Computed properties of Cs2ZrCl3I3 (R3m)

Cs2ZrCl3I3 was built from Cs2SnCl3I3 (R3m; itself made from Cs2SnI6 by substitution) by replacing Sn by Ge, then replacing Ge by Zr.

PBEsol: plane-wave DFT (ABINIT), gave the structure
HSE06@PBE: hybrid DFT (GPAW), at the PBEsol geometry
PET-OMat-S: machine-learned potential, relaxed for itself

Computing times, on virtual CPUs of a shared server
Method | k-points | One run
PBEsol (ABINIT) | 4×4×4 | 1.9 min on 12 CPUs
rSCAN (VASP) | 4×4×4 | not given
HSE06@PBE (GPAW) | 2×2×2 | not given
PET-OMat-S | n/a | under 1 s on 1 CPU
One run is the wall time to compute the 9-atom cell from scratch, at fixed geometry with those k-points, plus any analysis of its bands, orbitals and charges, which differs between methods.

Spin-orbit coupling is left out of the properties listed below, though the crystal holds I. The formation energy's elemental references include the I2 molecule.

The crystal is trigonal (R3m). Its primitive cell in POSCAR format:
Cs2ZrCl3I3
1.0
6.2884 -3.9937 -2.3058
6.2884 3.9937 -2.3058
6.2884 0 4.6116
Cl Zr I Cs
3 1 3 2
Direct
0.2264 0.2264 0.7852
0.2264 0.7852 0.2264
0.7852 0.2264 0.2264
0.0088 0.0088 0.0088
0.7503 0.2488 0.7503
0.7503 0.7503 0.2488
0.2488 0.7503 0.7503
0.2533 0.2533 0.2533
0.7504 0.7504 0.7504

Zr has 3 Cl at 2.43 and 3 I at 2.88 Å.

Property | Method and value
Band gap (eV) | PBEsol gives 2.03, HSE06@PBE gives 3.33
Formation energy (eV/atom) | PBEsol gives −1.773, PET-OMat-S gives −1.799
Volume per atom (Å³) | PBEsol gives 38.61, PET-OMat-S gives 43.21
Highest TO phonon at Γ (cm⁻¹) | PET-OMat-S gives 301

In PBEsol the gap is nearly direct; the valence edge is mainly I p; the conduction edge is mainly Zr d.

At 0 K, local-orbital PBE in the program CP2K finds a vibration that is very soft or unstable.